Tetragonal PtIr2Cu from first principles

PtIr2Cu was derived from RuIr2Cu (P4/mmm) by replacing Ru by Pt.

How was it computed?
The geometry is from r2SCAN (our DFT code, 500 eV cutoff) under symmetry constraints. Values from the hybrid HSE06 (our DFT code) follow a separate relaxation.

Computing times, on virtual CPUs of a shared AMD EPYC server
Method | k-points | One run
r2SCAN (our DFT code) | 13×13×5 | 26 s on 1 CPU
OFR2 (VASP) | 13×13×5 | not given
r2SCAN+rVV10 (VASP) | 13×13×5 | not given
HSE06 (our DFT code) | 11×11×4 | 64 s on 2 CPUs
HSEsol (our DFT code) | 11×11×4 | 61 s on 2 CPUs
PBEsol+DMFT (w2dynamics) | 22×22×8 | not given
One run is the wall time to compute the 4-atom cell from scratch, at fixed geometry with those k-points, plus any analysis of its bands, orbitals and charges, which differs between methods. DMFT's k-points and times are for primitive cells, which can have fewer atoms, and one run covers its bands and all the iterations of its loop.

The plasma energy is the unscreened one, from the bands' slopes on the Fermi surface, which was sampled on a fine grid of its own, and not on the k-mesh. It is not the plasmon's energy, which is shifted by transitions between bands. Among metals that have been measured, Drude fits to optical data mostly come within 10% of such values for simple and noble metals. They are up to about 40% lower for transition metals and their compounds, and lower still for strongly correlated ones. The mean over directions is a root mean square. Spin-orbit coupling can matter with Ir and Pt: in tests on metals with 5d elements, it lowered the plasma energy by 5% typically and 17% at most. The resistivity is only the part that phonons cause in a perfect, ordered crystal, by the Boltzmann equation with harmonic phonons and no thermal expansion. In tests, half of 74 compounds measured 1.1 to 2 times r2SCAN's value, or 1.2 to 2.1 times PBEsol's, in part from their defects. A quarter measured more, carbides often several times as much, and a few about a third less than was computed. Spin-orbit coupling is left out, and can matter with Ir or Pt: in tests with Ta, W, Re, Ir and Pt, leaving it out put the resistivity 4 to 36% low. The mean over directions is the inverse of the mean conductivity, and is near a polycrystal's value. HSE06 tends to make a metal's bands too wide and its moments too large, so a GGA is often nearer to measurement.

Where are the atoms?
data_PtIr2Cu
_symmetry_space_group_name_H-M 'P4/mmm'
_symmetry_Int_Tables_number 123
_cell_length_a 2.731
_cell_length_b 2.731
_cell_length_c 7.436
_cell_angle_alpha 90
_cell_angle_beta 90
_cell_angle_gamma 90
loop_
_atom_site_label
_atom_site_fract_x
_atom_site_fract_y
_atom_site_fract_z
Cu1 0 0 0.5
Pt1 0 0 0
Ir1 0.5 0.5 0.2594

What is known of its stability?
At 0 K, r2SCAN finds no imaginary vibration in a supercell of 200 atoms. In r2SCAN it is unstable against its elements.

What does the calculation predict?
Property | r2SCAN | HSE06
Formation energy (eV/atom) | 0.176 | 0.216
Volume per atom (Å³) | 13.87 | 13.79
Resistivity from phonons at 300 K (mean over directions), in μΩ cm | 8.8 | n/a
Drude plasma energy (mean over directions), in eV | 7.06 | n/a

It has no band gap in r2SCAN, and the states at the Fermi level are mainly Ir d and Pt d. It has none in HSE06 or HSEsol either. Dynamical mean-field theory (PBEsol+DMFT in w2dynamics; U = 9.4 eV and J = 0.98 eV on Cu d) describes the paramagnet at 600 K. Such results depend on U and J. The paramagnet is a Fermi liquid. It has a mass enhancement of 1.0 and no large unscreened d moment.